Crystal record: AuNi2InSn4 (P-3m1)

This crystal was derived from AuCu2InSn4 (P-3m1; itself made from AuSn by substitution) by replacing Cu by Ni.

How was it computed?
r2SCAN: meta-GGA DFT, gave the structure
PBEsol: plane-wave DFT, relaxed for itself
MACE-MPA-0: machine-learned potential, relaxed for itself

Computing times, on virtual CPUs of a shared AMD EPYC server
Method | k-points | One run
r2SCAN | 11×11×4 | 69 s on 1 CPU
PBEsol | 11×11×4 | 43 s on 1 CPU
r2SCAN (second run) | 11×11×4 | 41 s on 1 CPU
HSE06 | 9×9×3 | 32 s on 8 CPUs
MACE-MPA-0 | n/a | under 1 s on 1 CPU
PBEsol+DMFT (w2dynamics) | 10×10×4 | not given
One run is the wall time to compute the 8-atom cell from scratch, at fixed geometry with those k-points, plus any analysis of its bands, orbitals and charges, which differs between methods. DMFT's k-points and times are for primitive cells, which can have fewer atoms, and one run covers its bands and all the iterations of its loop.

The properties listed below are for a state with no moment on Ni. The density of states is a broadened average over interpolated bands, and can be 20% or more from the value at the Fermi level itself.

Where are the atoms?
The crystal is trigonal, P-3m1 (No. 164), with a = 4.239 Å, c = 10.628 Å. Its sites are Ni 2c (0, 0, 0.2494); In 1b (0, 0, 1/2); Sn 2d (2/3, 1/3, 0.1424), 2d (1/3, 2/3, 0.3334); Au 1a (0, 0, 0).

What does the calculation predict?
Property | Method and value
Formation energy (eV/atom) | r2SCAN gives −0.140, PBEsol gives −0.210, MACE-MPA-0 gives −0.170
Volume per atom (Å³) | r2SCAN gives 20.68, PBEsol gives 20.34, MACE-MPA-0 gives 21.49
Bulk modulus (GPa) | PBEsol gives 90, MACE-MPA-0 gives 75
Density of states at E_F (states/eV per atom) | r2SCAN gives 0.40, PBEsol gives 0.41
Shear modulus (GPa) | PBEsol gives 38, MACE-MPA-0 gives 30
Debye temperature from elasticity (K) | PBEsol gives 247, MACE-MPA-0 gives 222
Highest phonon at Γ (cm⁻¹) | PBEsol gives 214, MACE-MPA-0 gives 202

It has no band gap in r2SCAN, and the states at the Fermi level are mainly Sn p and Ni d. It has none in HSE06 either. Dynamical mean-field theory (PBEsol+DMFT in w2dynamics; U = 8.5 eV and J = 0.93 eV on Ni d) describes the paramagnet at 600 K. Such results depend on U and J. The paramagnet is a Fermi liquid. It has a mass enhancement of 1.1 and no large unscreened d moment.

What is known of its stability?
At 0 K, PBEsol finds no imaginary vibration at the zone centre.